Relaxed structures from a DFT study of Ru on Cd's site in CdS (P63mc)

They can include metastable forms and reference structures, such as a clean host or a free molecule. Learned potentials proposed many of the starting structures, and made any amorphous part.

A periodic cell (Cd23RuS24, atomic moments summing to 1.6 μB), relaxed in r2SCAN+rVV10:
48
Lattice="8.2872 0 -6.7361 -4.1436 7.1769 -6.7361 4.1436 7.1769 6.7361" pbc="T T T"
Cd 4.138 4.811 -10.111
S 4.084 4.78 -7.569
S 2.054 8.39 -7.622
S 6.187 8.358 -7.583
Cd 4.194 2.379 -6.749
Ru 8.256 2.359 -6.716
Cd 2.029 6.001 -6.723
Cd 6.159 5.966 -6.738
Cd 4.125 9.585 -6.739
S 8.412 2.476 -4.365
S 6.245 13.217 -4.254
S 4.155 2.371 -4.194
S -2.041 5.974 -4.161
S 2.034 5.97 -4.173
S 6.203 5.986 -4.196
S 0.045 9.571 -4.216
S 4.157 9.594 -4.2
S 8.291 9.592 -4.217
Cd 6.321 1.271 -3.442
Cd 4.132 4.776 -3.383
Cd 8.297 4.813 -3.367
Cd -2.036 8.392 -3.386
Cd 2.104 8.37 -3.354
Cd 6.23 8.382 -3.381
Cd 0.03 11.963 -3.38
Cd 4.181 12.008 -3.4
Cd 2.071 1.198 -3.286
Cd -0.01 4.736 -3.275
S 10.507 8.495 -0.897
S 4.13 11.951 -0.858
S 4.099 4.749 -0.836
S 8.298 4.818 -0.829
S 2.057 8.3 -0.814
S 6.253 8.357 -0.842
S -0.004 11.94 -0.841
S 1.889 1.186 -0.722
S -0.115 4.579 -0.707
Cd 10.39 6.061 -0.071
Cd 4.075 2.338 -0.022
Cd 1.988 5.885 0.007
Cd 6.174 5.96 -0.011
Cd -0.015 9.544 -0.022
Cd 4.153 9.542 -0.044
Cd 2.067 13.116 0.031
S 2.093 5.993 2.543
S 6.231 6.007 2.531
S 4.193 9.577 2.493
Cd 2.099 8.407 3.291

A periodic cell (Cd23RuS24, atomic moments summing to 3.4 μB), relaxed in r2SCAN+rVV10:
48
Lattice="8.2872 0 -6.7361 -4.1436 7.1769 -6.7361 4.1436 7.1769 6.7361" pbc="T T T"
Cd 4.149 4.794 -10.115
S 4.126 4.768 -7.574
S 2.057 8.37 -7.578
S 6.198 8.359 -7.578
Cd 6.214 5.953 -6.758
Ru 8.283 2.378 -6.732
Cd 2.058 5.972 -6.74
Cd 4.131 9.565 -6.735
Cd 8.275 9.558 -6.746
S 8.299 2.399 -4.297
S 4.153 2.388 -4.186
S -2.054 5.988 -4.189
S 2.076 5.99 -4.202
S 6.227 5.98 -4.215
S 0.01 9.576 -4.213
S 4.156 9.581 -4.198
S 8.306 9.574 -4.204
S 6.225 13.168 -4.224
Cd 6.252 1.207 -3.382
Cd 0.017 4.782 -3.355
Cd 4.154 4.791 -3.381
Cd 8.301 4.774 -3.386
Cd -2.068 8.392 -3.378
Cd 2.084 8.382 -3.374
Cd 6.233 8.373 -3.386
Cd 4.159 11.98 -3.377
Cd 2.074 1.212 -3.342
S 1.982 1.228 -0.783
S -0.026 4.668 -0.81
S 4.129 4.781 -0.84
S 8.284 4.785 -0.844
S 2.055 8.342 -0.836
S 6.22 8.363 -0.846
S 10.431 8.437 -0.816
S -0.013 11.954 -0.839
S 4.123 11.963 -0.838
Cd 4.115 2.381 -0.02
Cd 2.037 5.945 -0.006
Cd 6.201 5.972 -0.005
Cd 10.355 6.006 -0.03
Cd 8.293 9.548 0.004
Cd 4.136 9.557 -0.025
Cd 2.053 13.163 0.004
S 2.08 5.991 2.534
S 6.225 6.002 2.538
S 4.159 9.578 2.511
Cd 4.157 4.791 3.356
Cd 2.096 8.384 3.372

A periodic cell (Cd23RuS24, charge +2), relaxed in r2SCAN+rVV10:
48
Lattice="8.2872 0 -6.7361 -4.1436 7.1769 -6.7361 4.1436 7.1769 6.7361" pbc="T T T"
S 4.1 4.784 -7.567
S 2.037 8.402 -7.602
S 6.184 8.362 -7.607
Cd 4.115 2.434 -6.676
Ru 8.253 2.393 -6.737
Cd 2.036 6.007 -6.721
Cd 6.149 5.975 -6.749
Cd 8.267 9.538 -6.72
Cd 4.123 9.583 -6.715
Cd 6.225 13.121 -6.736
S 8.276 2.398 -4.495
S 2.042 5.994 -4.179
S 6.199 5.994 -4.231
S -0.001 9.587 -4.216
S 4.137 9.589 -4.189
S 8.292 9.56 -4.177
S 6.215 13.168 -4.219
S 4.116 2.406 -4.148
S -2.074 5.976 -4.14
Cd 6.18 1.181 -3.393
Cd 0.01 4.748 -3.397
Cd 4.132 4.823 -3.379
Cd 8.264 4.84 -3.398
Cd -2.041 8.381 -3.399
Cd 2.071 8.387 -3.365
Cd 6.207 8.383 -3.372
Cd 0.024 11.961 -3.355
Cd 4.14 11.983 -3.362
Cd 8.262 11.953 -3.365
S 8.28 4.802 -0.869
S 4.135 4.803 -0.844
S 2.041 8.328 -0.829
S 6.249 8.371 -0.834
S -0.009 11.943 -0.824
S 4.095 12.008 -0.824
S 1.8 1.342 -0.711
S -0.005 4.504 -0.734
S 10.562 8.517 -0.734
Cd 4.136 9.572 -0.078
Cd 4.138 2.447 0.005
Cd 6.206 5.99 0.027
Cd 2.107 5.972 0.059
Cd 2.018 13.125 0.07
S 4.134 9.576 2.479
S 2.081 5.99 2.583
S 6.213 6.013 2.566
Cd 2.096 8.406 3.335
Cd 6.16 8.401 3.357

A periodic cell (Cd23RuS24, charge +4, atomic moments summing to 1.6 μB), relaxed in r2SCAN+rVV10:
48
Lattice="8.2872 0 -6.7361 -4.1436 7.1769 -6.7361 4.1436 7.1769 6.7361" pbc="T T T"
Cd 1.986 8.307 -10.108
S 4.127 4.772 -7.595
S 2.076 8.381 -7.61
S 6.209 8.389 -7.613
Ru 8.28 2.393 -6.744
Cd 4.04 2.46 -6.673
Cd 2.072 5.997 -6.711
Cd 6.086 6.041 -6.732
Cd 8.287 9.548 -6.706
Cd 4.143 9.582 -6.714
Cd 6.22 13.04 -6.728
S 8.297 2.376 -4.549
S 4.14 2.413 -4.164
S -2.078 5.97 -4.156
S 2.061 5.995 -4.178
S 6.213 5.987 -4.245
S 0.011 9.575 -4.227
S 4.143 9.58 -4.203
S 8.284 9.552 -4.171
S 6.221 13.16 -4.235
Cd 0.022 4.75 -3.497
Cd 4.148 4.828 -3.389
Cd 8.266 4.903 -3.373
Cd -1.96 8.334 -3.373
Cd 2.089 8.381 -3.365
Cd 6.198 8.383 -3.37
Cd 0.043 11.939 -3.358
Cd 8.263 11.941 -3.384
Cd 4.151 11.955 -3.364
S 4.137 4.793 -0.864
S 8.274 4.789 -0.873
S 2.047 8.344 -0.836
S 6.244 8.343 -0.837
S 0 11.95 -0.838
S 4.15 11.996 -0.833
S 1.785 1.361 -0.718
S 0.011 4.458 -0.736
S 10.618 8.535 -0.713
Cd 4.149 9.565 -0.076
Cd 4.255 2.477 0.022
Cd 6.211 5.973 0.028
Cd 2.191 6.028 0.074
Cd 2.059 13.017 0.075
S 4.136 9.554 2.492
S 2.099 5.957 2.578
S 6.228 5.978 2.565
Cd 6.192 8.369 3.236
Cd 2.075 8.38 3.254

A periodic cell (Cd23RuS24, charge -2), relaxed in r2SCAN+rVV10:
48
Lattice="8.2872 0 -6.7361 -4.1436 7.1769 -6.7361 4.1436 7.1769 6.7361" pbc="T T T"
Cd 4.176 4.845 -10.107
S 2.022 8.405 -7.656
S 4.106 4.794 -7.564
S 6.208 8.316 -7.502
Cd 6.286 5.873 -6.764
Cd 2.026 6.015 -6.75
Cd -2.05 6.082 -6.768
Cd 4.106 9.57 -6.773
Ru 8.031 2.224 -6.411
S 6.272 13.239 -4.263
S 4.148 2.36 -4.221
S 8.538 2.515 -4.176
S -2.008 5.988 -4.197
S 2.026 5.958 -4.194
S 6.222 5.967 -4.196
S 0.077 9.583 -4.249
S 4.164 9.597 -4.216
S 8.296 9.629 -4.242
Cd 6.368 1.327 -3.496
Cd 4.13 4.766 -3.39
Cd 2.111 8.358 -3.372
Cd 6.247 8.381 -3.423
Cd 4.186 12.031 -3.438
Cd 8.337 4.868 -3.286
Cd -1.939 8.364 -3.293
Cd 2.048 1.226 -3.179
Cd -0.023 4.717 -3.186
S 10.495 8.494 -0.979
S 6.259 8.355 -0.881
S 0.028 11.961 -0.86
S 4.12 11.966 -0.895
S 4.078 4.729 -0.84
S 8.302 4.846 -0.754
S 2.053 8.254 -0.831
S 1.649 1.327 -0.65
S -0.116 4.308 -0.657
Cd 3.96 2.267 -0.077
Cd 1.879 5.794 -0.055
Cd 10.425 6.105 -0.087
Cd 4.144 9.546 -0.1
Cd 6.135 5.967 -0.008
Cd 8.358 9.546 -0.045
Cd 0.012 9.561 -0.048
S 4.227 9.603 2.434
S 2.101 6.009 2.486
S 6.23 6.048 2.53
Cd 2.134 8.43 3.236
Cd 4.17 4.8 3.332

A periodic cell (Cd23RuS24, charge -2, atomic moments summing to 1.9 μB), relaxed in r2SCAN+rVV10:
48
Lattice="8.2872 0 -6.7361 -4.1436 7.1769 -6.7361 4.1436 7.1769 6.7361" pbc="T T T"
Cd 4.162 4.811 -10.109
Cd 6.158 8.43 -10.122
S 4.144 4.765 -7.566
S 2.055 8.363 -7.574
S 6.203 8.365 -7.576
Cd 6.271 5.941 -6.78
Cd -2.067 6.035 -6.761
Cd 2.067 5.961 -6.752
Cd 4.13 9.564 -6.735
Cd 8.274 9.575 -6.745
S 8.283 2.385 -4.384
S 4.151 2.392 -4.205
S -2.051 6.008 -4.204
S 2.082 5.985 -4.208
S 6.24 5.975 -4.22
S 0.001 9.581 -4.206
S 4.156 9.573 -4.192
S 8.312 9.583 -4.199
S 6.228 13.173 -4.213
Cd 6.276 1.239 -3.387
Cd 8.299 4.7 -3.384
Cd 4.167 4.788 -3.373
Cd 2.069 8.38 -3.374
Cd 6.243 8.363 -3.383
Cd 4.161 11.98 -3.376
Cd 2.085 1.212 -3.314
Cd 0.003 4.795 -3.33
Cd 10.385 8.388 -3.303
S 1.952 1.258 -0.794
S -0.006 4.624 -0.812
S 4.104 4.773 -0.828
S 8.279 4.784 -0.834
S 2.05 8.347 -0.836
S 6.215 8.347 -0.843
S 10.477 8.455 -0.781
S 4.13 11.941 -0.838
S -0.007 11.972 -0.827
Cd 4.088 2.35 -0.026
Ru 0.017 2.383 -0.04
Cd 1.985 5.939 -0.001
Cd 6.185 5.948 -0.003
Cd 10.342 6.05 -0.038
Cd 4.133 9.54 -0.01
Cd 8.321 9.518 -0.021
S 2.061 6.002 2.549
S 6.22 5.996 2.54
S 4.16 9.579 2.517
Cd 4.139 4.799 3.366

A periodic cell (Cd23RuS24, charge -4), relaxed in r2SCAN+rVV10:
48
Lattice="8.2872 0 -6.7361 -4.1436 7.1769 -6.7361 4.1436 7.1769 6.7361" pbc="T T T"
Cd 4.235 4.824 -10.087
S 1.961 8.429 -7.876
S 4.182 4.834 -7.555
S 6.23 8.345 -7.501
S 8.023 3.836 -7.024
Cd 4.038 9.553 -6.974
Cd 6.514 5.864 -6.833
Cd 2.096 6.113 -6.843
Cd 6.235 13.099 -6.754
Cd 4.257 2.421 -6.692
Cd -2.062 6 -6.738
Ru 7.837 1.835 -6.108
S 4.201 9.615 -4.364
S 2.087 6.043 -4.312
S 0.191 9.588 -4.325
S 3.927 2.426 -4.154
S -1.931 5.914 -4.186
S 6.234 6.013 -4.197
S 8.362 9.599 -4.235
S 6.262 13.123 -4.21
S 8.703 2.483 -3.995
Cd 6.282 1.401 -3.857
Cd 8.416 4.905 -3.459
Cd 4.122 11.998 -3.454
Cd 4.123 4.832 -3.373
Cd 2.205 8.379 -3.369
Cd 6.253 8.426 -3.431
Cd -1.774 8.294 -3.318
Cd 1.912 1.272 -3.056
Cd 0.109 4.975 -2.735
S 8.228 4.848 -0.871
S 10.336 8.268 -0.894
S 6.248 8.444 -0.874
S 0.017 11.919 -0.941
S 4.155 12.007 -0.909
S 4.018 4.8 -0.825
S 2.197 8.398 -0.838
S 1.591 1.225 -0.526
Cd 1.565 5.793 -0.324
Cd 3.912 2.276 -0.187
Cd 6.101 6.019 -0.052
Cd 0.071 9.527 -0.054
Cd 4.204 9.644 0.083
S 2.14 6.118 2.304
S 6.209 6.103 2.511
S 4.196 9.834 2.588
Cd 4.106 4.81 3.215
Cd 2.234 8.444 3.34

A periodic cell (Cd23RuS24, charge -4, atomic moments summing to 1.5 μB), relaxed in r2SCAN+rVV10:
48
Lattice="8.2872 0 -6.7361 -4.1436 7.1769 -6.7361 4.1436 7.1769 6.7361" pbc="T T T"
Cd 4.22 4.826 -10.088
S 1.973 8.39 -7.87
S 4.165 4.816 -7.553
S 6.212 8.326 -7.497
Cd 4.034 9.543 -6.937
Cd 6.456 5.856 -6.814
Cd 2.066 6.071 -6.835
Ru 8.082 1.948 -6.11
S 2.074 6.011 -4.298
S 0.113 9.581 -4.321
S 4.163 9.606 -4.342
S 4.08 2.392 -4.227
S -1.955 5.932 -4.204
S 6.216 6.015 -4.209
S 8.352 9.591 -4.192
S 6.246 13.126 -4.21
Cd 6.391 1.338 -3.854
S 8.658 2.56 -3.936
Cd 4.132 4.804 -3.399
Cd 8.386 4.993 -3.366
Cd 2.153 8.374 -3.392
Cd 6.223 8.424 -3.423
Cd 4.118 11.986 -3.436
Cd -1.835 8.287 -3.3
Cd 1.992 1.265 -3.211
Cd 0.092 4.937 -2.839
S 2.122 8.372 -0.856
S 6.187 8.422 -0.871
S -0.021 11.912 -0.914
S 4.117 11.998 -0.894
S 4.005 4.786 -0.848
S 8.211 4.849 -0.815
S 10.462 8.35 -0.795
S 1.754 1.22 -0.68
S -0.181 3.972 -0.39
Cd 1.629 5.835 -0.261
Cd 4.003 2.308 -0.162
Cd 8.352 9.545 -0.057
Cd 6.077 6.011 -0.037
Cd 10.358 5.964 -0.025
Cd 0.029 9.528 -0.007
Cd 2.028 13.174 -0.017
Cd 4.131 9.625 0.055
S 2.128 6.123 2.353
S 6.194 6.062 2.516
S 4.196 9.786 2.565
Cd 4.093 4.804 3.258
Cd 2.217 8.445 3.417

A periodic cell (Cd23RuS24, charge -3, atomic moments summing to 0.8 μB), relaxed in r2SCAN+rVV10:
48
Lattice="8.2872 0 -6.7361 -4.1436 7.1769 -6.7361 4.1436 7.1769 6.7361" pbc="T T T"
Cd 4.209 4.835 -10.099
S 2 8.403 -7.776
S 4.111 4.803 -7.56
S 6.208 8.313 -7.514
Cd 6.314 5.869 -6.762
Cd 2.031 6.056 -6.785
Cd 4.06 9.541 -6.839
Cd 4.201 2.38 -6.744
Cd -2.076 6.082 -6.75
Ru 7.918 2.13 -6.284
S 0.113 9.585 -4.296
S 4.168 9.598 -4.268
S 4.109 2.375 -4.196
S -1.965 5.961 -4.18
S 2.054 5.973 -4.229
S 6.234 5.999 -4.185
S 8.322 9.619 -4.246
S 6.269 13.173 -4.235
S 8.605 2.564 -4.102
Cd 6.405 1.337 -3.701
Cd 4.147 4.781 -3.381
Cd 2.128 8.363 -3.384
Cd 6.25 8.414 -3.422
Cd 4.161 12.015 -3.43
Cd 8.378 4.922 -3.307
Cd -1.896 8.352 -3.323
Cd 2.029 1.254 -3.108
Cd 0.042 4.747 -3.082
S 6.231 8.382 -0.882
S 10.398 8.412 -0.94
S 0.03 11.935 -0.887
S 4.109 11.981 -0.885
S 4.085 4.745 -0.833
S 8.292 4.83 -0.768
S 2.073 8.272 -0.846
S 1.577 1.313 -0.592
S -0.146 4.228 -0.573
Cd 3.929 2.244 -0.143
Cd 1.828 5.778 -0.105
Cd 10.431 6.056 -0.051
Cd 0.018 9.545 -0.054
Cd 4.133 9.569 -0.057
Cd 6.144 5.984 -0.012
S 2.139 6.053 2.447
S 6.237 6.078 2.529
S 4.23 9.644 2.46
Cd 4.176 4.799 3.294
Cd 2.17 8.444 3.29

A periodic cell (Cd23RuS24, charge -1, atomic moments summing to 2.5 μB), relaxed in r2SCAN+rVV10:
48
Lattice="8.2872 0 -6.7361 -4.1436 7.1769 -6.7361 4.1436 7.1769 6.7361" pbc="T T T"
Cd 4.156 4.801 -10.118
Cd 6.175 8.408 -10.118
S 4.135 4.77 -7.574
S 2.058 8.37 -7.57
S 6.21 8.351 -7.568
Cd 6.264 5.925 -6.778
Cd -2.087 6.049 -6.753
Ru 8.273 2.377 -6.74
Cd 2.065 5.969 -6.75
Cd 4.14 9.556 -6.736
S 8.293 2.392 -4.321
S 4.151 2.387 -4.204
S -2.052 5.994 -4.201
S 2.079 5.981 -4.207
S 6.233 5.978 -4.22
S 0.004 9.575 -4.206
S 4.155 9.576 -4.193
S 8.306 9.576 -4.207
S 6.222 13.171 -4.214
Cd 6.27 1.23 -3.385
Cd 8.299 4.729 -3.388
Cd 4.161 4.783 -3.379
Cd 2.072 8.376 -3.376
Cd 6.239 8.364 -3.384
Cd 4.153 11.982 -3.377
Cd 2.078 1.217 -3.313
Cd 0.006 4.785 -3.324
Cd 10.383 8.385 -3.324
S 1.951 1.267 -0.792
S 0.002 4.64 -0.805
S 4.131 4.778 -0.834
S 8.282 4.776 -0.836
S 2.061 8.35 -0.837
S 6.215 8.366 -0.844
S 10.45 8.429 -0.802
S -0.005 11.965 -0.831
S 4.118 11.965 -0.837
Cd 4.087 2.358 -0.027
Cd 2.012 5.936 -0.015
Cd 6.202 5.969 -0.006
Cd 10.346 6.034 -0.036
Cd 8.326 9.529 -0.02
Cd -0.007 9.568 -0.014
Cd 4.135 9.562 -0.015
S 2.068 5.997 2.536
S 6.217 6 2.536
S 4.156 9.577 2.511
Cd 4.142 4.793 3.361

A periodic cell (Cd23RuS24, charge +1, atomic moments summing to 0.8 μB), relaxed in r2SCAN+rVV10:
48
Lattice="8.2872 0 -6.7361 -4.1436 7.1769 -6.7361 4.1436 7.1769 6.7361" pbc="T T T"
S 6.174 8.408 -7.652
S 4.102 4.782 -7.571
S 2.062 8.394 -7.633
Cd 4.197 2.415 -6.694
Cd 2.042 6.004 -6.729
Cd 6.115 6.048 -6.745
Cd 8.271 9.525 -6.731
Cd 4.122 9.609 -6.736
S 8.291 2.439 -4.529
S 4.132 2.395 -4.157
S -2.065 5.967 -4.156
S 2.032 5.992 -4.183
S 6.184 6.009 -4.216
S 8.319 9.549 -4.183
S 0.007 9.566 -4.244
S 4.151 9.582 -4.206
S 6.231 13.173 -4.245
Cd -2.084 8.395 -3.459
Cd 6.247 1.211 -3.441
Cd 4.12 4.812 -3.375
Cd 8.264 4.81 -3.44
Cd 2.08 8.388 -3.365
Cd 6.223 8.393 -3.355
Cd 0.023 11.943 -3.378
Cd 4.162 11.981 -3.388
Cd 8.271 11.95 -3.374
Cd 0 4.772 -3.304
S 8.306 4.818 -0.897
S 4.143 11.952 -0.851
S 4.104 4.771 -0.833
S 2.068 8.331 -0.823
S 6.289 8.366 -0.818
S 0.001 11.918 -0.841
S 1.896 1.157 -0.744
S -0.091 4.662 -0.692
S 10.61 8.521 -0.728
Ru 0.079 2.44 -0.084
Cd 4.109 2.369 -0.041
Cd 6.202 5.958 -0.02
Cd 10.397 5.996 -0.044
Cd 4.172 9.545 -0.036
Cd 2.067 13.054 0.047
Cd 2.059 5.963 0.057
S 6.222 5.983 2.525
S 4.177 9.594 2.516
S 2.089 6.011 2.592
Cd 2.132 8.417 3.389
Cd 6.201 8.354 3.38

A periodic cell (Cd23RuS24, charge +3, atomic moments summing to 0.8 μB), relaxed in r2SCAN+rVV10:
48
Lattice="8.2872 0 -6.7361 -4.1436 7.1769 -6.7361 4.1436 7.1769 6.7361" pbc="T T T"
S 4.11 4.777 -7.578
S 2.049 8.392 -7.606
S 6.187 8.369 -7.599
Cd 4.076 2.447 -6.664
Ru 8.263 2.393 -6.734
Cd 2.049 6.003 -6.717
Cd 6.125 5.995 -6.736
Cd 8.27 9.542 -6.705
Cd 4.125 9.585 -6.712
Cd 6.219 13.073 -6.725
S 8.282 2.387 -4.517
S 2.052 5.997 -4.18
S 6.206 5.99 -4.232
S 0.002 9.585 -4.23
S 4.141 9.587 -4.195
S 8.291 9.554 -4.169
S 6.217 13.161 -4.223
S 4.129 2.411 -4.146
S -2.076 5.972 -4.148
Cd 6.163 1.155 -3.385
Cd 0.021 4.747 -3.443
Cd 4.137 4.828 -3.378
Cd 8.27 4.874 -3.386
Cd -1.984 8.35 -3.371
Cd 2.079 8.387 -3.373
Cd 6.203 8.383 -3.37
Cd 8.261 11.946 -3.373
Cd 0.029 11.953 -3.355
Cd 4.145 11.971 -3.358
S 8.273 4.799 -0.871
S 4.137 4.8 -0.849
S 2.034 8.339 -0.839
S 6.248 8.36 -0.833
S -0.009 11.945 -0.828
S 4.114 12.003 -0.825
S 1.788 1.343 -0.707
S -0.013 4.478 -0.736
S 10.589 8.533 -0.727
Cd 4.139 9.568 -0.08
Cd 4.177 2.455 0.003
Cd 6.205 5.985 0.032
Cd 2.152 6.006 0.063
Cd 2.03 13.091 0.066
S 4.139 9.567 2.483
S 2.09 5.979 2.575
S 6.218 5.998 2.572
Cd 2.095 8.396 3.305
Cd 6.18 8.39 3.304

A periodic cell (Cd47RuS48, atomic moments summing to 3.4 μB), relaxed in r2SCAN+rVV10:
96
Lattice="0 0 13.4722 12.4308 7.1769 0 0 14.3539 0" pbc="T T T"
Cd 8.3 9.555 0.001
Ru 12.429 9.555 0
S 0.009 2.394 2.43
S 4.145 2.392 2.529
S 2.073 5.98 2.528
S 6.219 5.981 2.533
S 10.362 5.987 2.519
S 0 9.572 2.534
S 4.147 9.571 2.535
S 8.299 9.563 2.538
S 10.366 13.15 2.532
S 2.071 13.162 2.535
S 6.218 13.155 2.536
S 8.291 16.746 2.53
Cd 0.009 4.765 3.346
Cd 10.392 8.38 3.347
Cd 2.065 1.208 3.352
Cd 4.147 4.784 3.361
Cd 2.072 8.374 3.363
Cd 6.221 8.375 3.366
Cd 4.142 11.965 3.367
Cd 8.293 11.958 3.364
Cd 6.217 15.55 3.362
Cd 10.361 15.541 3.36
Cd 8.296 19.142 3.358
Cd 12.428 19.143 3.362
S 2.071 1.202 5.887
S 0.002 4.782 5.885
S 4.145 4.783 5.902
S 2.073 8.372 5.903
S 6.218 8.376 5.906
S 10.369 8.377 5.887
S 0.002 11.964 5.904
S 4.14 11.964 5.908
S 8.29 11.962 5.905
S 10.361 15.545 5.901
S 6.214 15.552 5.903
S 8.294 19.14 5.899
Cd 0.004 2.396 6.73
Cd 4.141 2.391 6.741
Cd 2.07 5.978 6.733
Cd 6.219 5.981 6.73
Cd 10.362 5.988 6.734
Cd 0 9.57 6.732
Cd 4.144 9.57 6.737
Cd 8.296 9.568 6.733
Cd 2.07 13.167 6.739
Cd 6.217 13.158 6.733
Cd 10.365 13.153 6.737
Cd 8.29 16.746 6.73
S 0.007 2.395 9.264
S 2.069 5.981 9.274
S 6.218 5.982 9.269
S 10.361 5.99 9.275
S 0.002 9.572 9.271
S 4.144 9.572 9.277
S 8.298 9.561 9.273
S 2.073 13.174 9.282
S 6.218 13.155 9.272
S 10.369 13.15 9.279
S 4.136 16.739 9.286
S 8.29 16.745 9.269
Cd 2.06 1.207 10.135
Cd 0.009 4.777 10.123
Cd 4.145 4.786 10.1
Cd 8.291 4.786 10.098
Cd 2.071 8.373 10.105
Cd 6.22 8.375 10.102
Cd 10.377 8.38 10.119
Cd 0.002 11.965 10.099
Cd 4.141 11.966 10.107
Cd 8.29 11.956 10.101
Cd 6.218 15.547 10.103
Cd 10.361 15.546 10.1
S 4.123 4.777 12.635
S 8.291 4.796 12.639
S 2.051 8.344 12.644
S 6.216 8.37 12.642
S 4.118 11.961 12.646
S 8.272 11.951 12.638
S 6.198 15.546 12.641
S 10.35 15.525 12.639
S 12.417 19.134 12.636
S 1.984 1.233 12.688
S 10.435 8.439 12.662
S 12.403 11.843 12.663
Cd 4.111 2.381 13.459
Cd 2.03 5.941 13.463
Cd 6.2 5.972 13.466
Cd 10.362 6.015 13.452
Cd 4.128 9.558 13.466
Cd 6.203 13.149 13.469
Cd 10.36 13.125 13.462
Cd 2.047 13.171 13.47
Cd 8.281 16.744 13.461
Cd 12.416 16.739 13.467

A periodic cell (Cd47RuS48, charge +2), relaxed in r2SCAN+rVV10:
96
Lattice="0 0 13.4722 12.4308 7.1769 0 0 14.3539 0" pbc="T T T"
Cd 4.15 2.438 0.019
Cd 2.115 5.965 0.036
Cd 6.223 5.986 0.012
Cd 8.271 9.612 0.037
Cd 2.025 13.113 0.042
Cd 10.299 13.14 0.014
Cd 6.196 13.155 0.015
Cd 12.42 16.727 0.014
Cd 10.388 20.293 0.019
S 12.429 9.57 2.235
S 4.14 2.409 2.532
S 2.083 5.969 2.546
S 6.22 5.984 2.542
S 4.141 9.571 2.53
S 8.289 9.585 2.546
S 10.342 13.148 2.528
S 2.054 13.153 2.55
S 6.207 13.16 2.543
S 8.285 16.744 2.522
S 12.429 16.739 2.543
S 10.373 20.326 2.532
Cd 10.324 8.347 3.336
Cd 12.422 12.007 3.335
Cd 2.108 15.536 3.335
Cd 4.166 4.794 3.405
Cd 2.075 8.383 3.385
Cd 6.202 8.373 3.385
Cd 4.148 11.953 3.389
Cd 8.266 11.978 3.405
Cd 6.222 15.551 3.379
Cd 10.352 15.556 3.378
Cd 8.283 19.128 3.378
Cd 12.425 19.113 3.408
S 2.055 1.206 5.854
S 4.14 4.781 5.932
S 2.073 8.363 5.915
S 6.218 8.38 5.916
S 10.372 8.38 5.853
S 12.428 11.944 5.852
S 4.13 11.963 5.919
S 8.288 11.961 5.932
S 10.355 15.537 5.91
S 6.203 15.556 5.91
S 8.296 19.141 5.91
S 12.426 19.14 5.935
Cd 4.131 2.386 6.74
Cd 2.06 5.973 6.732
Cd 6.222 5.984 6.731
Cd 10.356 5.992 6.739
Cd 4.141 9.569 6.748
Cd 8.295 9.564 6.732
Cd 12.429 9.569 6.695
Cd 10.368 13.15 6.739
Cd 2.067 13.171 6.734
Cd 6.206 13.161 6.733
Cd 8.284 16.744 6.732
Cd 12.427 16.735 6.731
S 0 2.39 9.237
S 4.118 2.379 9.295
S 2.052 5.967 9.289
S 6.221 5.984 9.271
S 10.36 6.005 9.296
S 0.001 9.561 9.27
S 4.142 9.569 9.291
S 8.307 9.554 9.289
S 10.382 13.139 9.295
S 2.07 13.181 9.29
S 6.209 13.158 9.271
S 8.286 16.742 9.277
Cd 2.043 1.206 10.081
Cd 0.006 4.754 10.077
Cd 4.154 4.79 10.065
Cd 2.07 8.372 10.098
Cd 6.214 8.372 10.097
Cd 10.381 8.389 10.077
Cd 0.001 11.948 10.064
Cd 4.142 11.962 10.098
Cd 8.276 11.964 10.062
Cd 6.215 15.547 10.09
Cd 10.359 15.549 10.086
Cd 8.284 19.133 10.087
S 4.144 4.788 12.613
S 8.309 4.81 12.635
S 2.05 8.33 12.645
S 6.252 8.384 12.644
S 4.104 11.989 12.645
S 8.268 11.957 12.61
S 6.166 15.547 12.638
S 10.362 15.506 12.635
S 12.426 19.123 12.612
S 1.836 1.316 12.74
S 10.587 8.507 12.738
S 12.422 11.693 12.739
Ru -0.001 2.39 13.457
Cd 4.136 9.566 13.468
Cd 8.276 16.739 13.46
